Relaxed structures: ScInO3

In ScInO3, every O atom was replaced by S or Se. Each began in the structure of ScInO3, and the atoms and the lattice relaxed within its symmetry.

ScInS3 (Cm), relaxed in PBE (VASP):
{"group": "Cm", "cell": {"a": 13.679, "b": 3.804, "c": 9.017, "beta": 106.41}, "sites": [["In", "2a", 0.151, 0.5, 0.3643], ["In", "2a", 0.3579, 0.5, 0.1734], ["S", "2a", 0.0261, 0.5, 0.8044], ["S", "2a", 0.1379, 0, 0.5422], ["S", "2a", 0.2159, 0, 0.1348], ["S", "2a", 0.2934, 0.5, 0.8425], ["S", "2a", 0.3471, 0.5, 0.4719], ["S", "2a", 0.4823, 0, 0.1664], ["Sc", "2a", 0.1466, 0, 0.835], ["Sc", "2a", 0.3417, 0, 0.6652]]}
